Crystal record: SrLaVO4 (Cmcm)

SrLaVO4 was derived from SrLaVO4 (I4mm) by rearranging the Sr and La atoms into a pattern of space group Cmcm.

We optimised the atoms and lattice with plane-wave r2SCAN in our DFT code, keeping the symmetry. For comparison we relaxed it with PBEsol (our DFT code).

Computing times, on virtual CPUs of a shared AMD EPYC server
Method | k-points | One run
r2SCAN (our DFT code) | 6×6×6 | 93 s on 2 CPUs
r2SCAN (VASP) | 6×6×6 | not given
PBEsol (our DFT code) | 6×6×6 | 1.9 min on 1 CPU
r2SCAN (our DFT code, second run) | 6×6×6 | 1.9 min on 1 CPU
OFR2 (VASP) | 6×6×6 | not given
HSE06 (our DFT code) | 6×6×6 | 1.7 min on 12 CPUs
HISS (our DFT code) | 6×6×6 | 93 s on 12 CPUs
PBEsol+DMFT (w2dynamics) | 8×6×8 | not given
One run is the wall time to compute the 14-atom cell from scratch, at fixed geometry with those k-points, plus any analysis of its bands, orbitals and charges, which differs between methods. DMFT's k-points and times are for primitive cells, which can have fewer atoms, and one run covers its bands and all the iterations of its loop.

A machine-learned potential finds that this structure, once disturbed, distorts and gains at least 8 meV per atom. r2SCAN tends to overstate a metal's moments. r2SCAN often misses the gap of magnetic compounds like this one. Bulk SrLaVO4 (Cmcm order) was computed with parallel spins. At its relaxed geometry under PBEsol, the lower of two antiparallel starts ends within 15 meV per magnetic atom, so the true order is left open.

Formation energy (eV/atom): r2SCAN gives −3.214, PBEsol gives −2.972
Spin moment per atom (μB): r2SCAN gives 0.29, PBEsol gives 0.26
Volume per atom (Å³): r2SCAN gives 13.45, PBEsol gives 13.06
Bulk modulus (GPa): PBEsol gives 156

It has no band gap in r2SCAN, and the states at the Fermi level are mainly V d. Dynamical mean-field theory (PBEsol+DMFT in w2dynamics; U = 5.8 eV and J = 0.64 eV on V d; a static U of 8 eV on O p; no 4f states) describes the paramagnet at 600 K. Such results depend on U and J, and some true Mott insulators stay metals. The paramagnet is a bad metal, in which d electrons of V scatter too strongly to form quasiparticles, so it has no mass enhancement. It has unscreened d moments of up to 1.8 μB.

At 0 K, PBEsol finds no imaginary vibration at the zone centre, though the machine-learned potential MACE-MPA-0 finds it unstable, with imaginary vibration at the zone centre (down to 108i cm⁻¹). In r2SCAN another ordering, of space group I4mm, lies 4 meV/atom lower.

The crystal is orthorhombic (Cmcm). Its primitive cell in extended XYZ format, in Å:
14
Lattice="-3.8687 3.8687 0 -3.8566 -3.8566 0 1.9283 1.9283 6.3092" pbc="T T T"
O 0 0 5.917
O -3.863 0.006 6.047
O -1.934 1.934 3.974
O -1.928 -1.928 3.844
O -3.866 1.937 1.791
O -3.86 -1.925 1.791
O -5.794 0.009 1.791
O -1.931 0.003 1.791
V -1.934 1.934 1.777
V -1.928 -1.928 1.805
Sr -1.928 -1.928 6.267
Sr -3.863 0.006 3.624
La -3.863 0.006 0.025
La 0 0 3.556